Co2Ni2Al3In (I4mm)

Co2Ni2Al3In was derived from CoNiIn2 (P4/mmm; itself made from CoNiAl2 by substitution) by replacing 75% of the In by Al in an ordered pattern.

Method
We optimised the atoms and lattice with plane-wave PBEsol, keeping the symmetry. We then ran r2SCAN on the result. For comparison we relaxed it with the machine-learned potential PET-OMat-S.

Computing times, on virtual CPUs of a shared Intel Xeon (Granite Rapids) server
Method | k-points | One run
PBEsol | 8×8×8 | 80 s on 1 CPU
r2SCAN | 8×8×8 | 64 s on 1 CPU
PET-OMat-S | n/a | under 1 s on 1 CPU
One run is the wall time to compute the 8-atom cell from scratch, at fixed geometry with those k-points, plus any analysis of its bands, orbitals and charges, which differs between methods.

The density of states is a broadened average over interpolated bands, and can be 20% or more from the value at the Fermi level itself. The properties listed below are for a state with no moment on Co or Ni.

Structure
data_Co2Ni2Al3In
_symmetry_space_group_name_H-M 'I4mm'
_symmetry_Int_Tables_number 107
_cell_length_a 4.012
_cell_length_b 4.012
_cell_length_c 12.286
_cell_angle_alpha 90
_cell_angle_beta 90
_cell_angle_gamma 90
loop_
_atom_site_label
_atom_site_fract_x
_atom_site_fract_y
_atom_site_fract_z
Co1 0 0.5 0.4909
Ni1 0 0.5 0.2594
Al1 0 0 0.3758
Al2 0 0 0.8785
Al3 0 0 0.1201
In1 0 0 0.625

Stability
At 0 K, PET-OMat-S finds no imaginary vibration in a supercell of 64 atoms. Its PBEsol energy of mixing from CoNiIn2 and CoNiAl2 in the P4/mmm structure is +45 meV/atom.

Properties
Formation energy (eV/atom): PBEsol gives −0.434, PET-OMat-S gives −0.412
Volume per atom (Å³): PBEsol gives 12.36, PET-OMat-S gives 12.77
Bulk modulus (GPa): PET-OMat-S gives 152
Density of states within 0.4 eV of E_F (states/eV per atom): PBEsol gives 0.55, r2SCAN gives 0.49

It has no band gap in PBEsol, and the states at the Fermi level are mainly Co d and Ni d.